Relaxed structures: In2AlP2As

One point defect at a time was put into In2AlP2As: Al vacancy; As vacancy. The perfect cell has 30 atoms. Its lattice was held, and the atoms relaxed.

A neutral Al vacancy in In2AlP2As (Imm2), 30-atom cell, relaxed in r2SCAN (VASP):
29
Lattice="-6.1849 -6.1555 -2.914 -6.1849 6.1555 -2.914 8.2466 0 -5.828" pbc="T T T"
As -2.185 0 -10.497
In -2.079 -2.021 -8.768
In -2.079 2.021 -8.768
In 2.069 -2.087 -8.705
In 2.069 2.087 -8.705
P -4.138 -1.966 -7.229
P 4.128 -1.951 -7.197
P -0.011 -1.947 -7.225
P -0.011 1.947 -7.225
P -4.138 1.966 -7.229
P 4.128 1.951 -7.197
In -0.005 -4.14 -5.867
Al -8.271 0 -5.893
Al -4.122 0 -5.905
Al -0.009 0 -5.881
In -0.005 4.14 -5.867
Al 4.146 0 -5.842
In -4.169 -4.083 -5.741
In -4.169 4.083 -5.741
As 6.304 0 -4.651
As -6.187 0 -4.523
As -2.064 0 -4.499
As 2.054 0 -4.486
P -2.042 -4.187 -4.302
P -2.042 4.187 -4.302
P -6.169 -4.274 -4.168
P -6.169 4.274 -4.168
In -2.003 -2.054 -2.822
In -2.003 2.054 -2.822

A neutral Al vacancy in In2AlP2As (Imm2), 30-atom cell, relaxed in PBE (Quantum ESPRESSO):
29
Lattice="-6.2417 -6.2091 -2.9399 -6.2417 6.2091 -2.9399 8.3223 0 -5.8798" pbc="T T T"
As -2.249 0 -10.621
In 2.091 -2.112 -8.785
In -2.098 -2.033 -8.847
In -2.098 2.033 -8.847
In 2.091 2.112 -8.785
P -4.178 -1.983 -7.294
P -0.01 -1.964 -7.292
P 4.169 -1.968 -7.259
P -4.178 1.983 -7.294
P -0.01 1.964 -7.292
P 4.169 1.968 -7.259
Al -4.163 0 -5.965
In -0.009 -4.181 -5.922
Al -8.362 0 -5.947
Al -0.004 0 -5.94
Al 4.194 0 -5.895
In -0.009 4.181 -5.922
In -4.214 -4.113 -5.783
In -4.214 4.113 -5.783
As 6.398 0 -4.718
As -6.25 0 -4.567
As -2.08 0 -4.539
As 2.079 0 -4.523
P -2.062 -4.224 -4.337
P -2.062 4.224 -4.337
P -6.222 -4.339 -4.182
P -6.222 4.339 -4.182
In -2.012 -2.075 -2.839
In -2.012 2.075 -2.839

A neutral As vacancy in In2AlP2As (Imm2), 30-atom cell, spin-polarized, relaxed in r2SCAN (VASP):
29
Lattice="-6.1849 -6.1555 -2.914 -6.1849 6.1555 -2.914 8.2466 0 -5.828" pbc="T T T"
As -2.067 0 -10.338
In -2.039 -2.087 -8.739
In 2.077 -2.134 -8.683
In -2.039 2.087 -8.739
In 2.077 2.134 -8.683
P -4.083 -1.975 -7.164
P -0.016 -1.988 -7.158
P 4.178 -1.941 -7.242
P 4.178 1.941 -7.242
P -4.083 1.975 -7.164
P -0.016 1.988 -7.158
Al -4.363 0 -5.968
Al 0.286 0 -5.998
Al -8.263 0 -5.89
Al 4.13 0 -5.9
In -4.13 -4.086 -5.689
In -0.031 -4.131 -5.728
In -4.13 4.086 -5.689
In -0.031 4.131 -5.728
As 6.195 0 -4.505
As -6.236 0 -4.435
As 2.116 0 -4.435
P -6.274 -4.223 -4.329
P -6.274 4.223 -4.329
P -2.062 -4.137 -4.215
P -2.062 4.137 -4.215
In -2.077 -1.68 -3.167
In -2.077 1.68 -3.167
Al 0.005 0 -0.07

A neutral As vacancy in In2AlP2As (Imm2), 30-atom cell, spin-polarized, relaxed in PBE (Quantum ESPRESSO):
29
Lattice="-6.2417 -6.2091 -2.9399 -6.2417 6.2091 -2.9399 8.3223 0 -5.8798" pbc="T T T"
As -2.08 0 -10.434
In 2.102 -2.156 -8.752
In -2.057 -2.106 -8.815
In -2.057 2.106 -8.815
In 2.102 2.156 -8.752
P 4.221 -1.955 -7.301
P 4.221 1.955 -7.301
P -4.124 -1.997 -7.232
P -0.015 -2.006 -7.224
P -4.124 1.997 -7.232
P -0.015 2.006 -7.224
Al -4.442 0 -6.056
Al 0.305 0 -6.064
Al -8.339 0 -5.961
Al 4.164 0 -5.954
In -0.035 -4.164 -5.778
In -0.035 4.164 -5.778
In -4.169 -4.116 -5.73
In -4.169 4.116 -5.73
As -6.304 0 -4.474
As 2.139 0 -4.467
As 6.253 0 -4.549
P -6.33 -4.26 -4.361
P -6.33 4.26 -4.361
P -2.081 -4.161 -4.249
P -2.081 4.161 -4.249
In -2.091 -1.678 -3.189
In -2.091 1.678 -3.189
Al 0.012 0 -0.074
